Relaxed structures: K5LiSbAs

In K5LiSbAs, every K atom was replaced by Na, Rb or Cs. Each began in the structure of K5LiSbAs, and the atoms and the lattice relaxed within its symmetry.

K5LiSbAs (R3m), relaxed in HSE06 (VASP):
{"group": "R3m", "cell": {"a": 5.87, "c": 28.501}, "sites": [["As", "3a", 0, 0, 0.5903], ["K", "3a", 0, 0, 0.1274], ["K", "3a", 0, 0, 0.2805], ["K", "3a", 0, 0, 0.7125], ["K", "3a", 0, 0, 0.8723], ["K", "3a", 0, 0, 0.999], ["Li", "3a", 0, 0, 0.5055], ["Sb", "3a", 0, 0, 0.4123]]}

Na5LiSbAs (R3m), relaxed in PBEsol (VASP):
{"group": "R3m", "cell": {"a": 5.168, "c": 26.726}, "sites": [["As", "3a", 0, 0, 0.405], ["Li", "3a", 0, 0, 0.4953], ["Na", "3a", 0, 0, 0.1155], ["Na", "3a", 0, 0, 0.2893], ["Na", "3a", 0, 0, 0.7193], ["Na", "3a", 0, 0, 0.8822], ["Na", "3a", 0, 0, 0.9997], ["Sb", "3a", 0, 0, 0.5937]]}

Na5LiSbAs (R3m), relaxed in r2SCAN (VASP):
{"group": "R3m", "cell": {"a": 5.168, "c": 26.824}, "sites": [["As", "3a", 0, 0, 0.4055], ["Li", "3a", 0, 0, 0.4951], ["Na", "3a", 0, 0, 0.1144], ["Na", "3a", 0, 0, 0.2904], ["Na", "3a", 0, 0, 0.7186], ["Na", "3a", 0, 0, 0.8833], ["Na", "3a", 0, 0, 0.9993], ["Sb", "3a", 0, 0, 0.5933]]}

Rb5LiSbAs (R3m), relaxed in PBEsol (VASP):
{"group": "R3m", "cell": {"a": 6.054, "c": 28.957}, "sites": [["As", "3a", 0, 0, 0.4105], ["Li", "3a", 0, 0, 0.4946], ["Rb", "3a", 0, 0, 0.0011], ["Rb", "3a", 0, 0, 0.1309], ["Rb", "3a", 0, 0, 0.2869], ["Rb", "3a", 0, 0, 0.7198], ["Rb", "3a", 0, 0, 0.8694], ["Sb", "3a", 0, 0, 0.5867]]}

Rb5LiSbAs (R3m), relaxed in r2SCAN (VASP):
{"group": "R3m", "cell": {"a": 6.121, "c": 29.142}, "sites": [["As", "3a", 0, 0, 0.4114], ["Li", "3a", 0, 0, 0.4946], ["Rb", "3a", 0, 0, 0.001], ["Rb", "3a", 0, 0, 0.1317], ["Rb", "3a", 0, 0, 0.2876], ["Rb", "3a", 0, 0, 0.7193], ["Rb", "3a", 0, 0, 0.8683], ["Sb", "3a", 0, 0, 0.586]]}

Cs5LiSbAs (R3m), relaxed in PBEsol (VASP):
{"group": "R3m", "cell": {"a": 6.273, "c": 29.431}, "sites": [["As", "3a", 0, 0, 0.5877], ["Cs", "3a", 0, 0, 0.1345], ["Cs", "3a", 0, 0, 0.2799], ["Cs", "3a", 0, 0, 0.713], ["Cs", "3a", 0, 0, 0.8662], ["Cs", "3a", 0, 0, 0.9993], ["Li", "3a", 0, 0, 0.505], ["Sb", "3a", 0, 0, 0.4145]]}

Cs5LiSbAs (R3m), relaxed in r2SCAN (VASP):
{"group": "R3m", "cell": {"a": 6.397, "c": 29.807}, "sites": [["As", "3a", 0, 0, 0.4136], ["Cs", "3a", 0, 0, 0.0006], ["Cs", "3a", 0, 0, 0.1352], ["Cs", "3a", 0, 0, 0.2873], ["Cs", "3a", 0, 0, 0.7199], ["Cs", "3a", 0, 0, 0.8639], ["Li", "3a", 0, 0, 0.495], ["Sb", "3a", 0, 0, 0.5844]]}

Rb5LiSbAs (R3m), held on the lattice of K5LiSbAs, relaxed in HSE06 (VASP):
{"group": "R3m", "cell": {"a": 5.87, "c": 28.502}, "sites": [["As", "3a", 0, 0, 0.4116], ["Li", "3a", 0, 0, 0.4949], ["Rb", "3a", 0, 0, 0.0011], ["Rb", "3a", 0, 0, 0.133], ["Rb", "3a", 0, 0, 0.2876], ["Rb", "3a", 0, 0, 0.7196], ["Rb", "3a", 0, 0, 0.866], ["Sb", "3a", 0, 0, 0.586]]}

Rb5LiSbAs (R3m), held on the lattice of K5LiSbAs, relaxed in PBEsol (VASP):
{"group": "R3m", "cell": {"a": 5.811, "c": 28.263}, "sites": [["As", "3a", 0, 0, 0.5893], ["Li", "3a", 0, 0, 0.5051], ["Rb", "3a", 0, 0, 0.1335], ["Rb", "3a", 0, 0, 0.2802], ["Rb", "3a", 0, 0, 0.7126], ["Rb", "3a", 0, 0, 0.8674], ["Rb", "3a", 0, 0, 0.9988], ["Sb", "3a", 0, 0, 0.4132]]}

Rb5LiSbAs (R3m), held on the lattice of K5LiSbAs, relaxed in r2SCAN (VASP):
{"group": "R3m", "cell": {"a": 5.853, "c": 28.391}, "sites": [["As", "3a", 0, 0, 0.4118], ["Li", "3a", 0, 0, 0.4953], ["Rb", "3a", 0, 0, 0.001], ["Rb", "3a", 0, 0, 0.1336], ["Rb", "3a", 0, 0, 0.2881], ["Rb", "3a", 0, 0, 0.7193], ["Rb", "3a", 0, 0, 0.8645], ["Sb", "3a", 0, 0, 0.5863]]}
